Relaxed structures: Bi2TiAlO6

In Bi2TiAlO6, every Ti atom was replaced by Sc or Ru. Each began in the structure of Bi2TiAlO6, and the atoms and the lattice relaxed within its symmetry.

Bi2TiAlO6 (P4/mmm), unstable to distortion according to a learned potential, relaxed in PBE (VASP):
{"group": "P4/mmm", "cell": {"a": 3.895, "c": 7.768}, "sites": [["Al", "1b", 0, 0, 0.5], ["Bi", "2h", 0.5, 0.5, 0.2656], ["O", "2e", 0, 0.5, 0.5], ["O", "2f", 0, 0.5, 0], ["O", "2g", 0, 0, 0.2566], ["Ti", "1a", 0, 0, 0]]}

Bi2TiAlO6 (P4/mmm), unstable to distortion according to a learned potential, relaxed in revPBE (SIESTA):
{"group": "P4/mmm", "cell": {"a": 3.918, "c": 7.839}, "sites": [["Al", "1b", 0, 0, 0.5], ["Bi", "2h", 0.5, 0.5, 0.2653], ["O", "2e", 0, 0.5, 0.5], ["O", "2f", 0, 0.5, 0], ["O", "2g", 0, 0, 0.256], ["Ti", "1a", 0, 0, 0]]}

Bi2ScAlO6 (P4/mmm), unstable to distortion according to a learned potential, relaxed in revPBE (SIESTA):
{"group": "P4/mmm", "cell": {"a": 3.987, "c": 7.845}, "sites": [["Al", "1b", 0, 0, 0.5], ["Bi", "2h", 0.5, 0.5, 0.2591], ["O", "2e", 0, 0.5, 0.5], ["O", "2f", 0, 0.5, 0], ["O", "2g", 0, 0, 0.2663], ["Sc", "1a", 0, 0, 0]]}

Bi2RuAlO6 (P4/mmm), spin-polarized, unstable to distortion according to a learned potential, relaxed in PBE (VASP):
{"group": "P4/mmm", "cell": {"a": 3.886, "c": 7.834}, "sites": [["Al", "1b", 0, 0, 0.5], ["Bi", "2h", 0.5, 0.5, 0.2625], ["O", "2e", 0, 0.5, 0.5], ["O", "2f", 0, 0.5, 0], ["O", "2g", 0, 0, 0.2596], ["Ru", "1a", 0, 0, 0]]}

Bi2RuAlO6 (P4/mmm), spin-polarized, unstable to distortion according to a learned potential, relaxed in revPBE (SIESTA):
{"group": "P4/mmm", "cell": {"a": 3.913, "c": 7.905}, "sites": [["Al", "1b", 0, 0, 0.5], ["Bi", "2h", 0.5, 0.5, 0.2621], ["O", "2e", 0, 0.5, 0.5], ["O", "2f", 0, 0.5, 0], ["O", "2g", 0, 0, 0.2594], ["Ru", "1a", 0, 0, 0]]}
